Orthorhombic Ca4Ir2RuPtN4 from first principles

This crystal was built from Ca2IrPtN2 (Pmmm) by replacing 50% of the Pt by Pd in an ordered pattern, then replacing Pd by Ru.

Method
Structure relaxed by r2SCAN in the program VASP. Relaxed separately: PBEsol (VASP) and the machine-learned potential PET-OMat-S.

Computing times, on virtual CPUs of a shared Intel Xeon server
Method | k-points | One run
r2SCAN (VASP) | 6×6×6 | 3.4 min on 16 CPUs
PBEsol (VASP) | 6×6×6 | 2.3 min on 4 CPUs
PET-OMat-S | n/a | under 1 s on 1 CPU
One run is the wall time to compute the 12-atom cell from scratch, at fixed geometry with those k-points, plus any analysis of its bands, orbitals and charges, which differs between methods.

The density of states is a broadened average over interpolated bands, and can be 20% or more from the value at the Fermi level itself.

Structure
data_Ca4Ir2RuPtN4
_symmetry_space_group_name_H-M 'Fmmm'
_symmetry_Int_Tables_number 69
_cell_length_a 7.454
_cell_length_b 7.526
_cell_length_c 14.181
_cell_angle_alpha 90
_cell_angle_beta 90
_cell_angle_gamma 90
loop_
_atom_site_label
_atom_site_fract_x
_atom_site_fract_y
_atom_site_fract_z
N1 0 0.2587 0
N2 0.25 0 0.25
Ca1 0.25 0.25 0.1256
Ir1 0 0 0.2543
Ru1 0 0 0.5
Pt1 0 0 0

Properties
Property | Method and value
Formation energy (eV/atom) | r2SCAN gives −0.772, PBEsol gives −0.692, PET-OMat-S gives −0.671
Volume per atom (Å³) | r2SCAN gives 16.57, PBEsol gives 15.89, PET-OMat-S gives 16.76
Bulk modulus (GPa) | PET-OMat-S gives 102
Density of states within 0.4 eV of E_F (states/eV per atom) | r2SCAN gives 0.29, PBEsol gives 0.35

It has no band gap in r2SCAN, and the states at the Fermi level are mainly Ir d and Ru d.

Stability
At 0 K, PET-OMat-S finds it unstable, with imaginary vibration in a supercell of 48 atoms (down to 30i cm⁻¹).